Relaxed structures: GaAs

Films of GaAs with (10-10) faces were cut to different thicknesses. Each has the bulk's composition, and bare surfaces. The in-plane lattice was held at the bulk's, and all atoms relaxed.

The (10-10) surface of GaAs (P63mc), 3.4 Å film, relaxed in LDA (GPAW):
4
Lattice="3.9686 0 0 0 6.5435 0 0 0 14.1457" pbc="T T F"
As 1.984 4.233 6.177
Ga 0 3.135 6.962
Ga 1.984 6.406 7.184
As 0 0.962 7.968

The (10-10) surface of GaAs (P63mc), 6.9 Å film, relaxed in LDA (GPAW):
8
Lattice="3.9686 0 0 0 6.5435 0 0 0 17.5826" pbc="T T F"
As 1.984 4.051 6.234
Ga 1.984 6.268 7.044
Ga 0 3.464 7.542
As 0 0.953 7.659
As 0 4.224 9.923
Ga 0 0.192 10.04
Ga 1.984 2.996 10.538
As 1.984 0.78 11.349

The (10-10) surface of GaAs (P63mc), 10.3 Å film, relaxed in LDA (GPAW):
12
Lattice="3.9686 0 0 0 6.5435 0 0 0 21.0196" pbc="T T F"
As 1.984 4.013 6.243
Ga 1.984 6.23 7.031
As 0 0.928 7.642
Ga 0 3.435 7.555
As 0 4.158 9.903
Ga 0 0.069 9.972
Ga 1.984 3.34 11.048
As 1.984 0.886 11.117
As 1.984 4.199 13.377
Ga 1.984 0.164 13.465
Ga 0 2.958 13.989
As 0 0.741 14.777

The (10-10) surface of GaAs (P63mc), 13.7 Å film, relaxed in LDA (GPAW):
16
Lattice="3.9686 0 0 0 6.5435 0 0 0 24.4565" pbc="T T F"
As 1.984 3.995 6.245
Ga 1.984 6.214 7.027
As 0 0.913 7.637
Ga 0 3.424 7.561
As 0 4.134 9.911
Ga 0 0.04 9.96
As 1.984 0.879 11.096
Ga 1.984 3.329 11.062
Ga 1.984 0.057 13.394
As 1.984 4.15 13.361
As 0 0.863 14.546
Ga 0 3.312 14.497
As 0 4.185 16.819
Ga 0 0.153 16.896
Ga 1.984 2.942 17.43
As 1.984 0.724 18.212
